Relaxed structures: In2AlPSb2

In In2AlPSb2, a fraction x of the P atoms was replaced by As. Every composition used one cell of 12 atoms with 2 of these sites, and the atoms and the lattice relaxed.

In2AlPSb2 (Imm2), relaxed in HSE06 (our DFT code):
{"group": "Imm2", "cell": {"a": 4.349, "b": 4.396, "c": 18.591}, "sites": [["Al", "2a", 0, 0, 0.6557], ["In", "2a", 0, 0, 0.0151], ["In", "2a", 0, 0, 0.3299], ["P", "2b", 0, 0.5, 0.0915], ["Sb", "2b", 0, 0.5, 0.4216], ["Sb", "2b", 0, 0.5, 0.7362]]}

In2AlPSb2 (Imm2), relaxed in r2SCAN (our DFT code):
{"group": "Imm2", "cell": {"a": 4.353, "b": 4.402, "c": 18.616}, "sites": [["Al", "2b", 0, 0.5, 0.6556], ["In", "2b", 0, 0.5, 0.0151], ["In", "2b", 0, 0.5, 0.3298], ["P", "2a", 0, 0, 0.0917], ["Sb", "2a", 0, 0, 0.4216], ["Sb", "2a", 0, 0, 0.7361]]}

In2AlPSb2 (Imm2), relaxed in SG4 (VASP):
{"group": "Imm2", "cell": {"a": 4.332, "b": 4.382, "c": 18.438}, "sites": [["Al", "2b", 0, 0.5, 0.6548], ["In", "2b", 0, 0.5, 0.0159], ["In", "2b", 0, 0.5, 0.3298], ["P", "2a", 0, 0, 0.0918], ["Sb", "2a", 0, 0, 0.4219], ["Sb", "2a", 0, 0, 0.7357]]}

In2AlPSb2 (Imm2), relaxed in B3LYP (our DFT code):
{"group": "Imm2", "cell": {"a": 4.406, "b": 4.455, "c": 18.911}, "sites": [["Al", "2a", 0, 0, 0.6562], ["In", "2a", 0, 0, 0.0146], ["In", "2a", 0, 0, 0.3298], ["P", "2b", 0, 0.5, 0.0917], ["Sb", "2b", 0, 0.5, 0.4215], ["Sb", "2b", 0, 0.5, 0.7362]]}

In2AlPSb2 (Imm2), relaxed in WC (SIESTA):
{"group": "Imm2", "cell": {"a": 4.366, "b": 4.412, "c": 18.583}, "sites": [["Al", "2b", 0, 0.5, 0.6555], ["In", "2b", 0, 0.5, 0.0152], ["In", "2b", 0, 0.5, 0.3298], ["P", "2a", 0, 0, 0.0917], ["Sb", "2a", 0, 0, 0.4217], ["Sb", "2a", 0, 0, 0.7362]]}

In4Al2AsPSb4 (C2), relaxed in PBEsol (our DFT code):
{"group": "C2", "cell": {"a": 6.207, "b": 18.584, "c": 6.207, "beta": 90.48}, "sites": [["Al", "4c", 0.2434, 0.0929, 0.7426], ["As", "2a", 0, 0.658, 0], ["In", "4c", 0.2469, 0.2366, 0.2555], ["In", "4c", 0.2493, 0.4201, 0.7538], ["P", "2b", 0, 0.159, 0.5], ["Sb", "2a", 0, 0.0135, 0], ["Sb", "2a", 0, 0.3281, 0], ["Sb", "2b", 0, 0.5123, 0.5], ["Sb", "2b", 0, 0.83, 0.5]]}

In4Al2AsPSb4 (C2), relaxed in r2SCAN (our DFT code):
{"group": "C2", "cell": {"a": 6.229, "b": 18.708, "c": 6.229, "beta": 90.51}, "sites": [["Al", "4c", 0.2438, 0.5927, 0.2431], ["As", "2b", 0, 0.1581, 0.5], ["In", "4c", 0.2467, 0.7367, 0.7552], ["In", "4c", 0.2495, 0.9202, 0.2534], ["P", "2a", 0, 0.6587, 0], ["Sb", "2a", 0, 0.0125, 0], ["Sb", "2a", 0, 0.3299, 0], ["Sb", "2b", 0, 0.5135, 0.5], ["Sb", "2b", 0, 0.8283, 0.5]]}

In4Al2AsPSb4 (C2), relaxed in SG4 (VASP):
{"group": "C2", "cell": {"a": 6.201, "b": 18.541, "c": 6.202, "beta": 90.53}, "sites": [["Al", "4c", 0.2431, 0.0932, 0.7422], ["As", "2a", 0, 0.6577, 0], ["In", "4c", 0.247, 0.2362, 0.2558], ["In", "4c", 0.2491, 0.4202, 0.7541], ["P", "2b", 0, 0.1588, 0.5], ["Sb", "2a", 0, 0.0138, 0], ["Sb", "2a", 0, 0.3279, 0], ["Sb", "2b", 0, 0.5126, 0.5], ["Sb", "2b", 0, 0.83, 0.5]]}

In4Al2AsPSb4 (C2), relaxed in B3LYP (our DFT code):
{"group": "C2", "cell": {"a": 6.306, "b": 19.015, "c": 6.306, "beta": 90.49}, "sites": [["Al", "4c", 0.2433, 0.5921, 0.2427], ["As", "2b", 0, 0.1581, 0.5], ["In", "4c", 0.2467, 0.7372, 0.7549], ["In", "4c", 0.2495, 0.9202, 0.2531], ["P", "2a", 0, 0.6586, 0], ["Sb", "2a", 0, 0.0123, 0], ["Sb", "2a", 0, 0.33, 0], ["Sb", "2b", 0, 0.5132, 0.5], ["Sb", "2b", 0, 0.8286, 0.5]]}

In4Al2AsPSb4 (C2), relaxed in WC (SIESTA):
{"group": "C2", "cell": {"a": 6.245, "b": 18.688, "c": 6.246, "beta": 90.47}, "sites": [["Al", "4c", 0.2433, 0.5927, 0.2425], ["As", "2b", 0, 0.158, 0.5], ["In", "4c", 0.247, 0.7368, 0.7555], ["In", "4c", 0.2493, 0.9202, 0.2538], ["P", "2a", 0, 0.6589, 0], ["Sb", "2a", 0, 0.0122, 0], ["Sb", "2a", 0, 0.3301, 0], ["Sb", "2b", 0, 0.5134, 0.5], ["Sb", "2b", 0, 0.8282, 0.5]]}

In2AlAsSb2 (Imm2), relaxed in HSE06 (our DFT code):
{"group": "Imm2", "cell": {"a": 4.412, "b": 4.441, "c": 18.795}, "sites": [["Al", "2b", 0, 0.5, 0.6593], ["As", "2a", 0, 0, 0.0913], ["In", "2b", 0, 0.5, 0.0112], ["In", "2b", 0, 0.5, 0.3299], ["Sb", "2a", 0, 0, 0.42], ["Sb", "2a", 0, 0, 0.7383]]}

In2AlAsSb2 (Imm2), relaxed in r2SCAN (our DFT code):
{"group": "Imm2", "cell": {"a": 4.415, "b": 4.446, "c": 18.811}, "sites": [["Al", "2b", 0, 0.5, 0.6591], ["As", "2a", 0, 0, 0.0915], ["In", "2b", 0, 0.5, 0.0114], ["In", "2b", 0, 0.5, 0.3299], ["Sb", "2a", 0, 0, 0.4201], ["Sb", "2a", 0, 0, 0.7381]]}
